Relaxed structures from a DFT study of interstitial Mn in Si3N4 (P63/m)

They can include metastable forms and reference structures, such as a clean host or a free molecule. Learned potentials proposed many of the starting structures, and made any amorphous part.

A periodic cell (MnN48Si36, atomic moments summing to 3 μB), relaxed in r2SCAN:
85
Lattice="3.8028 -6.5866 5.8122 -7.6055 0 5.8122 -3.8028 -6.5866 -5.8122" pbc="T T T"
N -2.808 -8.76 -2.223
N -6.171 -6.368 -2.199
N -2.453 -4.657 -2.198
Mn -3.769 -6.718 -1.453
N -1.391 -1.972 -0.753
N -1.028 -10.983 -0.743
Si -3.58 -9.211 -0.715
N -5.183 -8.518 -0.714
N -9.015 -6.789 -0.749
N -1.461 -6.801 -0.711
Si -6.227 -5.44 -0.721
Si -1.615 -5.066 -0.716
N -4.808 -4.432 -0.729
Si -0.22 -10.487 0.709
N -7.614 -8.786 0.715
N 0.003 -8.774 0.719
Si -6.031 -8.1 0.744
Si -1.385 -7.75 0.749
Si -8.988 -7.742 0.701
N -6.226 -6.378 0.74
N -2.431 -4.593 0.74
Si -4.018 -3.902 0.732
N -3.822 -2.187 0.708
Si -2.227 -1.519 0.699
N -2.759 -8.797 0.763
N -8.989 -6.782 2.138
Si 0.197 -2.683 2.137
N -1.394 -1.999 2.133
Si -2.431 -12.007 2.156
Si -5.408 -11.652 2.174
N -3.819 -10.981 2.183
N -1.036 -10.981 2.157
Si -3.597 -9.268 2.193
N -5.181 -8.551 2.187
N -1.422 -6.785 2.188
Si -6.238 -5.421 2.183
Si 1.379 -5.427 2.17
Si -9.198 -5.067 2.152
Si -1.593 -5.059 2.183
N -7.616 -4.377 2.176
N -4.828 -4.405 2.179
N -0.001 -4.395 2.163
Si -7.405 -2.664 2.172
N -6.24 -11.19 3.624
Si -7.825 -10.483 3.62
Si -0.224 -10.499 3.611
N -7.626 -8.763 3.623
N -2.788 -8.768 3.645
N -0.012 -8.781 3.622
Si -6.029 -8.098 3.631
Si 1.577 -8.095 3.617
Si -9.021 -7.715 3.603
Si -1.394 -7.736 3.635
N -6.211 -6.372 3.632
N 1.398 -6.372 3.622
N -2.427 -4.601 3.633
Si -4.014 -3.9 3.63
N -6.589 -2.175 3.619
N -3.794 -2.184 3.616
Si -2.183 -1.516 3.605
Si -5.184 -1.155 3.618
Si -5.402 -11.652 5.073
N -3.808 -10.979 5.084
Si -3.604 -9.261 5.087
N -5.189 -8.559 5.079
N -1.411 -6.779 5.082
Si -6.233 -5.422 5.079
Si 1.37 -5.414 5.071
Si -1.587 -5.051 5.081
N -7.623 -4.391 5.075
N -4.832 -4.401 5.077
N -0.002 -4.361 5.084
Si -7.41 -2.672 5.064
N -6.242 -11.199 6.522
N -2.795 -8.756 6.534
Si -6.017 -8.097 6.528
Si -1.396 -7.732 6.529
N -6.199 -6.374 6.529
N 1.403 -6.375 6.519
N -2.432 -4.61 6.532
Si -4.018 -3.912 6.528
N -6.595 -2.17 6.507
N -5.187 -8.548 7.982
N -1.419 -6.789 7.983
N -4.826 -4.405 7.981

A periodic cell (MnN48Si36, charge -1, atomic moments summing to 2.1 μB), relaxed in r2SCAN:
85
Lattice="3.8028 -6.5866 5.8122 -7.6055 0 5.8122 -3.8028 -6.5866 -5.8122" pbc="T T T"
N -2.811 -8.765 -2.174
N -6.168 -6.348 -2.17
N -2.407 -4.595 -2.188
N -4.804 -4.37 -0.769
N -1.03 -11.041 -0.701
Si -3.616 -9.252 -0.724
N -5.196 -8.545 -0.72
N -9.028 -6.774 -0.712
N -1.451 -6.8 -0.73
Si -6.191 -5.404 -0.704
Si -1.562 -5.069 -0.743
N -1.35 -1.949 -0.734
Si -0.201 -10.499 0.722
N -2.795 -8.763 0.729
N -0.005 -8.781 0.716
Si -6.012 -8.052 0.745
Si -9.002 -7.725 0.743
Si -1.388 -7.741 0.716
N -6.151 -6.337 0.74
N -2.415 -4.594 0.696
Si -3.976 -3.842 0.656
N -3.776 -2.132 0.66
Si -2.19 -1.487 0.714
N -7.596 -8.721 0.789
Si 1.357 -5.435 2.148
N -4.829 -4.2 2.063
Si -2.408 -12.001 2.188
Si -5.389 -11.638 2.184
N -3.794 -10.971 2.191
N -1.007 -10.986 2.169
Si -3.599 -9.256 2.182
N -5.197 -8.599 2.182
N -9.065 -6.79 2.192
N -1.411 -6.786 2.166
Si -9.164 -5.061 2.184
Si -1.627 -5.062 2.166
N -7.577 -4.393 2.184
N -0.028 -4.384 2.184
Si -7.379 -2.681 2.171
Si 0.197 -2.67 2.181
N -1.385 -1.953 2.182
Si -6.133 -5.417 2.278
N -6.23 -11.211 3.644
Si -0.187 -10.486 3.606
N -7.683 -8.885 3.648
N 0.013 -8.769 3.605
N -2.786 -8.742 3.63
Si -6.1 -8.228 3.632
Si 1.608 -8.094 3.622
Si -8.994 -7.757 3.634
Si -1.37 -7.732 3.622
N -6.495 -6.588 3.628
N 1.387 -6.372 3.626
Mn -4.431 -6.014 3.636
N -2.526 -4.675 3.623
Si -4.134 -3.807 3.629
N -6.577 -2.158 3.628
N -3.801 -2.118 3.634
Si -2.21 -1.48 3.638
Si -5.196 -1.114 3.636
Si -7.849 -10.575 3.652
Si -6.157 -5.437 4.983
Si -5.377 -11.637 5.098
N -3.786 -10.966 5.086
Si -3.596 -9.25 5.085
N -5.203 -8.604 5.081
N -1.407 -6.775 5.073
Si 1.345 -5.431 5.085
Si -1.639 -5.056 5.083
N -7.583 -4.4 5.064
N -0.035 -4.382 5.082
Si -7.374 -2.692 5.081
N -4.838 -4.222 5.188
N -6.215 -11.188 6.546
N -2.79 -8.723 6.524
Si -6.018 -8.086 6.527
Si -1.378 -7.719 6.528
N -6.205 -6.371 6.513
N 1.404 -6.358 6.548
N -6.597 -2.167 6.547
N -2.432 -4.598 6.558
Si -4.001 -3.85 6.603
N -5.167 -8.547 7.981
N -1.413 -6.773 7.985
N -4.833 -4.439 8.01

A periodic cell (MnN48Si36, charge -1, atomic moments summing to 2.5 μB), relaxed in r2SCAN:
85
Lattice="3.8028 -6.5866 5.8122 -7.6055 0 5.8122 -3.8028 -6.5866 -5.8122" pbc="T T T"
Mn -4.089 -6.571 -3.039
N -2.762 -8.803 -2.197
N -2.392 -4.593 -2.187
Si -5.911 -8.035 -2.148
N -6.415 -6.367 -2.1
N -1.349 -1.978 -0.762
N -1.002 -11.023 -0.745
Si -3.589 -9.267 -0.73
N -5.191 -8.637 -0.676
N -9.032 -6.795 -0.726
N -1.379 -6.801 -0.732
Si -6.243 -5.424 -0.697
Si -1.58 -5.077 -0.732
N -4.859 -4.37 -0.693
Si -0.199 -10.497 0.709
N -7.601 -8.783 0.738
N -2.762 -8.777 0.718
N 0.019 -8.78 0.701
Si -6.002 -8.123 0.744
Si -1.368 -7.752 0.72
Si -8.983 -7.746 0.714
N -2.42 -4.629 0.718
Si -4.009 -3.915 0.732
N -3.793 -2.211 0.717
Si -2.207 -1.526 0.679
N -6.185 -6.39 0.754
Si -2.354 -12.136 2.148
Si 0.226 -2.693 2.141
N -1.364 -1.988 2.135
Si -5.353 -11.664 2.169
N -3.757 -11.016 2.151
N -1.008 -10.946 2.163
Si -3.565 -9.309 2.17
N -5.155 -8.582 2.188
N -9.033 -6.791 2.177
N -1.397 -6.806 2.171
Si -6.195 -5.433 2.188
Si 1.401 -5.44 2.154
Si -1.578 -5.079 2.169
Si -9.171 -5.046 2.169
N -7.577 -4.392 2.181
N -4.797 -4.413 2.193
N 0.015 -4.408 2.152
Si -7.367 -2.671 2.171
N -6.208 -11.204 3.617
Si -7.799 -10.512 3.618
Si -0.224 -10.538 3.649
N -7.594 -8.788 3.622
N -2.771 -8.778 3.625
N 0.011 -8.803 3.636
Si -5.995 -8.118 3.627
Si 1.598 -8.12 3.609
Si -8.979 -7.752 3.633
Si -1.369 -7.759 3.625
N -6.179 -6.391 3.631
N 1.424 -6.393 3.587
N -2.408 -4.629 3.619
Si -3.975 -3.891 3.629
N -6.547 -2.181 3.619
N -3.736 -2.187 3.633
Si -5.125 -1.159 3.625
Si 1.369 -5.442 5.039
N 0.008 -4.39 5.045
Si -5.385 -11.655 5.077
N -3.812 -10.959 5.117
Si -3.578 -9.259 5.083
N -5.162 -8.555 5.077
N -1.42 -6.8 5.067
Si -6.198 -5.433 5.075
Si -1.578 -5.071 5.076
N -7.588 -4.404 5.073
N -4.794 -4.413 5.074
Si -7.371 -2.688 5.059
N 1.266 -6.419 6.423
N -6.208 -11.18 6.529
N -2.771 -8.753 6.532
Si -5.996 -8.11 6.524
Si -1.36 -7.742 6.527
N -6.17 -6.386 6.519
N -2.41 -4.627 6.534
Si -3.991 -3.916 6.53
N -6.549 -2.222 6.508
N -5.159 -8.568 7.973
N -1.409 -6.804 7.981
N -4.801 -4.424 7.976

A periodic cell (MnN48Si36, charge -2, atomic moments summing to 1.2 μB), relaxed in r2SCAN:
85
Lattice="3.8028 -6.5866 5.8122 -7.6055 0 5.8122 -3.8028 -6.5866 -5.8122" pbc="T T T"
N -2.803 -8.748 -2.184
N -6.189 -6.393 -2.171
N -2.409 -4.661 -2.155
Si -3.988 -3.952 -2.183
N -0.921 -11.091 -0.712
Si -3.575 -9.272 -0.735
N -5.158 -8.559 -0.734
N -8.998 -6.797 -0.687
N -1.386 -6.85 -0.726
Si -6.16 -5.476 -0.694
Si -1.584 -5.126 -0.711
N -4.78 -4.44 -0.728
N -1.38 -1.994 -0.717
Si -0.156 -10.561 0.719
N -7.607 -8.856 0.742
N -2.764 -8.794 0.728
N 0.032 -8.834 0.744
Si -6.019 -8.191 0.74
Si -8.966 -7.802 0.746
Si -1.35 -7.795 0.727
N -6.159 -6.44 0.744
N -2.465 -4.671 0.71
Si -4.021 -3.913 0.733
N -3.808 -2.19 0.74
Si -2.21 -1.524 0.737
Si -2.425 -12.021 2.185
Si -5.504 -11.478 2.25
N -3.782 -10.989 2.191
N -0.988 -11.041 2.183
Si -3.57 -9.29 2.19
N -5.14 -8.568 2.19
N -8.972 -6.845 2.201
N -1.423 -6.837 2.181
Si -6.199 -5.49 2.202
Si 1.263 -5.441 2.187
Si -9.159 -5.128 2.233
Si -1.663 -5.114 2.168
N -7.576 -4.431 2.236
N -4.818 -4.427 2.185
N -0.119 -4.413 2.168
Si -7.367 -2.713 2.205
Si 0.207 -2.717 2.189
N -1.384 -1.984 2.183
Si -7.663 -10.733 3.536
N -7.586 -8.891 3.63
N 0.014 -8.821 3.632
Si 1.596 -8.122 3.644
Si -8.936 -7.838 3.634
Si -1.367 -7.772 3.646
N -6.195 -6.44 3.65
N 1.34 -6.421 3.642
N -2.448 -4.645 3.615
N -3.814 -2.188 3.629
Si -2.209 -1.532 3.638
N -2.759 -8.798 3.653
Si -6.009 -8.204 3.66
Si -4.026 -3.92 3.662
N -6.579 -2.207 3.666
Si -5.209 -1.137 3.657
N -5.898 -10.857 3.873
Si -1.509 -5.053 5.032
N 0.088 -4.4 5.014
Si -3.559 -9.284 5.117
N -5.105 -8.504 5.134
N -1.406 -6.799 5.083
Si -6.214 -5.462 5.095
Si 1.451 -5.442 5.074
N -7.612 -4.422 5.103
N -4.833 -4.43 5.084
Si -7.396 -2.706 5.109
Si -5.272 -11.638 5.193
N -3.678 -10.999 5.224
N -2.216 -4.423 6.402
N -6.291 -6.415 6.547
N 1.399 -6.393 6.547
N -6.616 -2.169 6.549
N -6.163 -11.225 6.623
N -2.751 -8.787 6.571
Si -5.998 -8.117 6.551
Si -1.392 -7.712 6.565
Si -3.969 -4.061 6.625
Mn -3.7 -5.848 7.914
N -5.138 -8.547 8.009
N -1.56 -6.758 8.019
N -5.145 -4.272 8.005

A periodic cell (MnN48Si36, charge -2, atomic moments summing to 1.3 μB), relaxed in r2SCAN:
85
Lattice="3.8028 -6.5866 5.8122 -7.6055 0 5.8122 -3.8028 -6.5866 -5.8122" pbc="T T T"
N -2.796 -8.753 -2.177
N -6.234 -6.391 -2.179
N -2.478 -4.593 -2.219
Si -1.535 -4.995 -0.805
N -1.383 -1.908 -0.757
N -1.019 -10.983 -0.743
Si -3.598 -9.241 -0.715
N -5.147 -8.469 -0.701
N -9.031 -6.802 -0.743
N -1.449 -6.745 -0.744
Si -6.246 -5.413 -0.733
N -4.856 -4.397 -0.738
N -2.206 -4.306 0.55
Si -0.257 -10.454 0.718
N -7.61 -8.788 0.73
N -2.791 -8.746 0.74
N -0.048 -8.729 0.723
Si -6.035 -8.07 0.718
Si -8.992 -7.747 0.71
Si -1.436 -7.666 0.732
N -6.333 -6.37 0.715
N -3.839 -2.239 0.733
Si -2.253 -1.57 0.721
Si -3.97 -4.052 0.81
Mn -3.769 -5.836 2.145
Si -9.303 -5.066 2.147
N -7.758 -4.368 2.145
Si -2.435 -12.032 2.182
Si -5.394 -11.671 2.211
N -3.813 -10.973 2.215
N -1.052 -10.971 2.17
Si -3.603 -9.256 2.188
N -5.175 -8.496 2.179
N -9.067 -6.79 2.163
N -1.613 -6.71 2.187
Si -6.378 -5.399 2.171
Si 1.337 -5.387 2.167
Si -1.747 -4.842 2.198
N -0.018 -4.356 2.172
N -5.176 -4.234 2.188
Si -7.436 -2.67 2.169
Si 0.195 -2.658 2.172
N -1.37 -1.929 2.178
Si -3.913 -4.08 3.529
N -6.248 -11.199 3.636
Si -7.831 -10.495 3.615
Si -0.257 -10.465 3.649
N -7.633 -8.776 3.617
N -2.814 -8.748 3.647
N -0.046 -8.73 3.612
Si -6.051 -8.079 3.629
Si 1.559 -8.07 3.619
Si -9.012 -7.722 3.63
Si -1.44 -7.681 3.64
N -6.306 -6.379 3.628
N 1.373 -6.345 3.621
N -3.819 -2.252 3.617
N -6.641 -2.114 3.607
Si -2.243 -1.561 3.64
Si -5.173 -1.2 3.615
N -2.153 -4.263 3.836
N -7.543 -4.35 4.98
Si -5.423 -11.664 5.082
N -3.844 -10.963 5.083
Si -3.631 -9.247 5.092
N -5.221 -8.536 5.078
N -1.427 -6.759 5.109
Si -6.19 -5.397 5.056
Si 1.402 -5.434 5.101
N -4.763 -4.454 5.087
Si -7.413 -2.635 5.058
Si -1.512 -5.015 5.168
N 0.079 -4.369 5.198
N -6.304 -11.207 6.503
N -2.85 -8.713 6.53
Si -6.053 -8.064 6.53
Si -1.39 -7.769 6.542
N 1.404 -6.399 6.539
N -6.243 -6.347 6.528
Si -3.996 -3.928 6.518
N -6.603 -2.16 6.522
N -2.399 -4.595 6.6
N -5.225 -8.523 7.976
N -1.402 -6.8 7.993
N -4.828 -4.41 7.979

A periodic cell (MnN48Si36, charge -3, atomic moments summing to 3.5 μB), relaxed in r2SCAN:
85
Lattice="3.8028 -6.5866 5.8122 -7.6055 0 5.8122 -3.8028 -6.5866 -5.8122" pbc="T T T"
N -2.812 -8.748 -2.162
Si -5.99 -7.957 -2.187
N -7.153 -6.616 -2.208
N -2.487 -4.622 -2.165
Mn -4.165 -6.429 -1.681
Si -6.201 -5.485 -0.988
N -1.008 -10.948 -0.734
Si -3.619 -9.27 -0.689
N -5.202 -8.62 -0.661
N -1.441 -6.759 -0.724
Si -1.608 -5.018 -0.708
N -1.373 -1.959 -0.717
N -9.188 -6.778 -0.647
N -4.815 -4.28 -0.644
Si -0.199 -10.417 0.705
N -2.788 -8.721 0.732
N 0.029 -8.704 0.675
Si -6.039 -8.072 0.741
Si -9.031 -7.725 0.746
Si -1.381 -7.72 0.733
N -6.242 -6.366 0.704
N -7.64 -8.761 0.759
N -2.434 -4.607 0.755
Si -4.013 -3.848 0.776
N -3.811 -2.13 0.769
Si -2.207 -1.48 0.757
N -1.062 -10.771 2.092
Si -6.243 -5.424 2.134
N -1.436 -2.117 2.144
Si -5.372 -11.641 2.182
N -3.802 -10.96 2.166
Si -3.592 -9.275 2.188
N -5.178 -8.523 2.199
N -9.053 -6.766 2.204
N -1.404 -6.783 2.182
Si 1.398 -5.418 2.223
Si -1.59 -5.058 2.201
Si -9.213 -5.029 2.186
N -7.62 -4.365 2.215
N -4.818 -4.436 2.199
N 0.008 -4.406 2.218
Si 0.167 -2.687 2.188
Si -7.354 -2.639 2.227
Si -2.332 -12.022 2.494
N -6.218 -11.163 3.643
Si -7.796 -10.483 3.634
Si -0.322 -10.466 3.624
N -7.61 -8.758 3.635
N -2.793 -8.737 3.644
N 0.005 -8.736 3.636
Si -6.009 -8.076 3.643
Si -8.998 -7.729 3.639
Si -1.388 -7.727 3.644
N -6.225 -6.356 3.64
Si -4.921 -1.01 3.641
Si 1.594 -8.08 3.656
N 1.442 -6.352 3.684
N -2.434 -4.684 3.653
Si -4.013 -3.952 3.654
N -3.763 -2.308 3.67
N -6.518 -2.152 3.651
Si -5.384 -11.646 5.104
N -3.817 -10.972 5.112
Si -3.587 -9.292 5.098
N -5.159 -8.512 5.095
N -1.416 -6.783 5.094
Si -6.242 -5.413 5.098
Si -1.583 -5.059 5.107
N -7.617 -4.363 5.103
N -4.821 -4.446 5.114
N 0.018 -4.402 5.106
Si -7.364 -2.628 5.07
Si 1.422 -5.423 5.186
N -2.793 -8.776 6.543
N -2.429 -4.577 6.54
Si -4.013 -3.893 6.542
N -6.23 -11.139 6.553
Si -5.984 -8.067 6.55
Si -1.424 -7.723 6.552
N -6.195 -6.349 6.567
N 1.496 -6.347 6.635
N -6.595 -2.203 6.575
N -1.606 -6.773 7.94
N -5.161 -8.52 8.012
N -4.812 -4.397 8.004

A periodic cell (MnN48Si36, charge -3), relaxed in r2SCAN:
85
Lattice="3.8028 -6.5866 5.8122 -7.6055 0 5.8122 -3.8028 -6.5866 -5.8122" pbc="T T T"
N -7.165 -6.562 -2.188
N -2.49 -4.642 -2.174
N -2.841 -8.69 -2.147
Si -5.96 -7.882 -2.097
Mn -4.343 -6.113 -1.882
Si -6.244 -5.619 -0.875
N -1.001 -10.952 -0.756
Si -3.636 -9.249 -0.68
N -1.425 -6.752 -0.723
Si -1.609 -5.02 -0.718
N -4.805 -4.396 -0.675
N -1.374 -1.974 -0.712
N -5.249 -8.709 -0.629
N -9.19 -6.781 -0.635
Si -0.21 -10.385 0.68
N -2.808 -8.679 0.728
N 0.04 -8.679 0.653
Si -1.382 -7.708 0.731
N -3.815 -2.167 0.745
N -7.647 -8.78 0.776
Si -6.036 -8.127 0.774
Si -9.03 -7.737 0.755
N -6.273 -6.415 0.764
N -2.419 -4.597 0.757
Si -4.018 -3.893 0.755
Si -2.211 -1.494 0.761
N -1.172 -10.618 2.014
Si -5.345 -11.651 2.185
N -3.761 -10.984 2.187
Si -3.556 -9.295 2.191
N -5.166 -8.561 2.223
N -9.051 -6.772 2.206
N -1.395 -6.781 2.19
Si -6.246 -5.434 2.167
Si 1.395 -5.412 2.221
Si -1.587 -5.058 2.206
Si -9.219 -5.038 2.187
N -7.621 -4.372 2.22
N -4.818 -4.444 2.2
N 0.006 -4.386 2.225
Si 0.163 -2.659 2.202
Si -7.35 -2.646 2.231
N -1.404 -1.992 2.196
Si -2.249 -12.072 2.398
N -6.201 -11.17 3.642
Si -7.783 -10.49 3.622
Si -0.352 -10.498 3.552
N -7.607 -8.762 3.635
N 0.002 -8.762 3.637
Si -8.993 -7.723 3.648
Si -1.377 -7.732 3.648
Si -4.003 -3.922 3.649
Si -4.93 -1.003 3.644
N -2.78 -8.747 3.66
Si -5.998 -8.092 3.656
Si 1.589 -8.096 3.658
N -6.214 -6.368 3.657
N 1.432 -6.363 3.67
N -2.431 -4.671 3.651
N -3.751 -2.272 3.669
N -6.516 -2.154 3.655
Si -5.388 -11.649 5.113
N -3.791 -11 5.123
Si -3.576 -9.31 5.104
N -5.146 -8.531 5.106
N -1.408 -6.781 5.095
Si -6.232 -5.41 5.103
Si -1.576 -5.047 5.107
N -7.611 -4.366 5.103
N -4.811 -4.44 5.107
N 0.029 -4.39 5.104
Si -7.361 -2.634 5.076
Si 1.42 -5.418 5.154
N -2.778 -8.797 6.544
Si -1.415 -7.734 6.548
Si -4.006 -3.907 6.543
N -6.243 -11.136 6.555
Si -5.972 -8.061 6.552
N 1.475 -6.363 6.583
N -6.181 -6.342 6.57
N -2.418 -4.589 6.552
N -6.598 -2.207 6.58
N -1.594 -6.784 7.936
N -5.157 -8.525 8.015
N -4.808 -4.403 8.003

A periodic cell (MnN48Si36, charge -1, atomic moments summing to 2.3 μB), relaxed in r2SCAN:
85
Lattice="3.8028 -6.5866 5.8122 -7.6055 0 5.8122 -3.8028 -6.5866 -5.8122" pbc="T T T"
N -6.684 -6.3 -2.346
N -2.803 -8.767 -2.154
Si -5.869 -7.869 -2.165
N -2.415 -4.569 -2.172
Mn -4.18 -6.628 -1.02
Si -6.253 -5.558 -0.783
N -1.028 -10.982 -0.736
Si -3.583 -9.302 -0.676
N -9.053 -6.772 -0.706
N -1.458 -6.76 -0.713
Si -1.588 -5.016 -0.711
N -4.789 -4.473 -0.719
N -1.377 -1.951 -0.732
N -5.146 -8.584 -0.617
Si -0.23 -10.479 0.726
N 0.001 -8.756 0.726
Si -8.993 -7.718 0.739
Si -1.381 -7.722 0.744
N -2.426 -4.583 0.745
Si -4.026 -3.898 0.744
N -3.824 -2.18 0.722
Si -2.225 -1.506 0.729
N -7.615 -8.764 0.761
N -2.75 -8.772 0.755
Si -6.026 -8.076 0.786
N -6.332 -6.373 0.814
Si -2.519 -11.957 2.116
N -3.873 -10.896 2.093
N -1.388 -1.969 2.15
Si -5.426 -11.637 2.173
N -1.068 -10.975 2.159
Si -3.618 -9.215 2.19
N -5.184 -8.492 2.237
N -9.047 -6.771 2.198
N -1.417 -6.779 2.194
Si -6.246 -5.4 2.212
Si 1.377 -5.413 2.185
Si -9.204 -5.042 2.184
Si -1.597 -5.046 2.197
N -7.621 -4.358 2.218
N -4.826 -4.386 2.203
N -0.004 -4.376 2.189
Si 0.186 -2.651 2.179
Si -7.383 -2.65 2.203
N -6.238 -11.174 3.639
Si -7.82 -10.471 3.634
Si -0.236 -10.532 3.619
N -2.792 -8.766 3.65
N -0.015 -8.796 3.627
Si 1.579 -8.111 3.632
Si -9.015 -7.723 3.641
Si -1.392 -7.747 3.641
N 1.404 -6.382 3.618
N -2.433 -4.612 3.643
Si -3.99 -3.839 3.644
N -6.55 -2.15 3.641
Si -5.105 -1.115 3.633
N -7.621 -8.748 3.654
Si -6.025 -8.064 3.672
N -6.214 -6.344 3.676
N -3.72 -2.143 3.664
Si -5.394 -11.634 5.095
N -3.803 -10.981 5.112
Si -3.601 -9.283 5.101
N -5.176 -8.538 5.106
N -1.433 -6.791 5.085
Si -6.218 -5.39 5.104
Si 1.382 -5.437 5.063
Si -1.606 -5.066 5.089
N -7.604 -4.359 5.109
N -4.823 -4.37 5.089
N -0.003 -4.413 5.07
Si -7.382 -2.637 5.085
N -6.246 -11.176 6.547
N -2.789 -8.772 6.543
Si -1.408 -7.731 6.541
N -6.197 -6.357 6.546
N 1.387 -6.365 6.503
N -2.456 -4.607 6.53
Si -4.024 -3.884 6.541
N -6.583 -2.164 6.549
Si -6.009 -8.085 6.55
N -5.172 -8.535 7.997
N -1.495 -6.775 7.971
N -4.828 -4.391 7.998

A periodic cell (MnN48Si36, charge -2, atomic moments summing to 1.4 μB), relaxed in r2SCAN:
85
Lattice="3.8028 -6.5866 5.8122 -7.6055 0 5.8122 -3.8028 -6.5866 -5.8122" pbc="T T T"
N -2.821 -8.716 -2.152
Si -6.03 -7.992 -2.153
N -7.153 -6.606 -2.17
N -2.445 -4.593 -2.158
Mn -4.412 -6.062 -2.136
Si -6.231 -5.559 -0.899
N -1.006 -10.965 -0.708
Si -3.622 -9.246 -0.689
N -5.216 -8.612 -0.669
N -1.417 -6.764 -0.707
Si -1.591 -5.028 -0.701
N -4.785 -4.339 -0.701
N -1.36 -1.946 -0.712
N -9.181 -6.777 -0.64
Si -0.191 -10.46 0.74
N -2.782 -8.74 0.746
N 0.016 -8.739 0.722
Si -1.38 -7.725 0.742
N -6.246 -6.385 0.725
Si -2.219 -1.491 0.745
N -7.638 -8.76 0.761
Si -6.035 -8.095 0.754
Si -9.03 -7.723 0.758
N -2.415 -4.593 0.757
Si -4.011 -3.891 0.757
N -3.814 -2.167 0.752
Si -5.386 -11.643 2.182
N -3.788 -10.981 2.187
N -0.993 -10.888 2.179
Si -3.587 -9.284 2.197
N -5.173 -8.546 2.208
N -9.051 -6.766 2.217
N -1.415 -6.776 2.187
Si -6.238 -5.436 2.155
Si 1.393 -5.407 2.209
Si -1.587 -5.054 2.204
Si -9.192 -5.029 2.195
N -4.812 -4.458 2.189
N -7.602 -4.369 2.213
N 0.005 -4.385 2.219
Si 0.178 -2.667 2.196
Si -7.345 -2.643 2.229
N -1.404 -2.009 2.176
Si -2.414 -12.125 2.391
N -6.217 -11.173 3.648
Si -7.8 -10.489 3.65
Si -0.235 -10.365 3.649
N -2.771 -8.759 3.647
N 0.028 -8.681 3.645
Si -1.394 -7.703 3.65
N -6.216 -6.371 3.646
Si -4.952 -1.028 3.649
N -7.612 -8.764 3.653
Si -6.007 -8.093 3.654
Si 1.632 -8.045 3.655
Si -8.993 -7.724 3.657
N 1.445 -6.332 3.668
N -2.428 -4.663 3.653
Si -4.019 -3.963 3.65
N -3.78 -2.313 3.66
N -6.516 -2.148 3.655
Si -5.384 -11.646 5.111
N -3.79 -10.993 5.1
Si -3.578 -9.301 5.103
N -5.156 -8.535 5.104
N -1.433 -6.774 5.101
Si -6.238 -5.425 5.102
Si -1.588 -5.047 5.111
N -4.819 -4.454 5.116
N -7.605 -4.367 5.107
N 0.008 -4.376 5.105
Si -7.358 -2.636 5.075
Si 1.396 -5.407 5.152
N -2.78 -8.792 6.543
N -2.427 -4.566 6.548
Si -4.018 -3.89 6.546
N -6.207 -11.14 6.559
Si -5.99 -8.085 6.558
Si -1.415 -7.731 6.551
N -6.202 -6.363 6.569
N 1.401 -6.362 6.576
N -6.591 -2.201 6.576
N -1.581 -6.775 7.943
N -5.148 -8.519 8.015
N -4.812 -4.391 8.01

A periodic cell (MnN48Si36, charge -2, atomic moments summing to 3 μB), relaxed in r2SCAN:
85
Lattice="3.8028 -6.5866 5.8122 -7.6055 0 5.8122 -3.8028 -6.5866 -5.8122" pbc="T T T"
N -2.824 -8.732 -2.155
Si -5.962 -7.941 -2.162
N -7.166 -6.566 -2.165
N -2.445 -4.589 -2.156
Mn -4.367 -6.139 -2.149
Si -6.254 -5.57 -0.87
N -1.004 -10.965 -0.691
Si -3.628 -9.261 -0.689
N -5.232 -8.675 -0.652
N -1.422 -6.765 -0.714
Si -1.585 -5.029 -0.699
N -4.81 -4.321 -0.726
N -1.358 -1.96 -0.722
N -9.196 -6.774 -0.627
N -2.781 -8.74 0.74
N 0.017 -8.732 0.728
Si -1.383 -7.721 0.74
N -6.22 -6.394 0.727
N -2.435 -4.604 0.741
Si -4.024 -3.879 0.738
N -3.824 -2.16 0.732
Si -2.216 -1.525 0.742
Si -0.2 -10.451 0.761
N -7.646 -8.756 0.775
Si -6.035 -8.118 0.751
Si -9.038 -7.725 0.765
N -1.433 -2.101 2.148
Si -5.392 -11.643 2.185
N -3.791 -10.973 2.178
N -1.007 -10.885 2.209
Si -3.586 -9.276 2.193
N -5.176 -8.551 2.211
N -9.056 -6.764 2.224
N -1.421 -6.771 2.181
Si -6.225 -5.431 2.157
Si 1.399 -5.41 2.21
Si -9.185 -5.026 2.196
Si -1.599 -5.045 2.199
N -7.595 -4.369 2.215
N -4.813 -4.433 2.181
N 0.004 -4.405 2.214
Si 0.168 -2.686 2.194
Si -7.338 -2.641 2.228
Si -2.443 -12.146 2.361
N -2.774 -8.751 3.647
N 0.031 -8.659 3.639
Si -1.402 -7.688 3.646
N -6.206 -6.37 3.642
N -2.44 -4.664 3.648
Si -4.01 -3.921 3.644
N -6.215 -11.166 3.656
Si -7.802 -10.49 3.659
Si -0.211 -10.334 3.653
N -7.611 -8.766 3.66
Si -6.008 -8.094 3.654
Si 1.641 -8.04 3.652
Si -8.998 -7.735 3.657
N 1.462 -6.331 3.671
N -3.762 -2.268 3.657
N -6.51 -2.148 3.657
Si -4.956 -1.009 3.655
Si -5.389 -11.644 5.118
N -3.793 -10.983 5.115
Si -3.579 -9.292 5.104
N -5.16 -8.537 5.104
N -1.436 -6.767 5.099
Si -6.224 -5.419 5.098
Si -1.595 -5.038 5.106
N -7.599 -4.37 5.105
N -4.816 -4.43 5.109
N 0.012 -4.394 5.107
Si -7.351 -2.637 5.079
Si 1.403 -5.414 5.156
N -2.78 -8.787 6.542
Si -1.421 -7.722 6.547
N -6.213 -11.133 6.572
Si -5.987 -8.083 6.56
N -6.188 -6.36 6.565
N 1.424 -6.384 6.578
N -2.431 -4.569 6.552
Si -4.019 -3.886 6.55
N -6.591 -2.207 6.584
N -1.59 -6.774 7.941
N -5.144 -8.523 8.015
N -4.812 -4.391 8.015
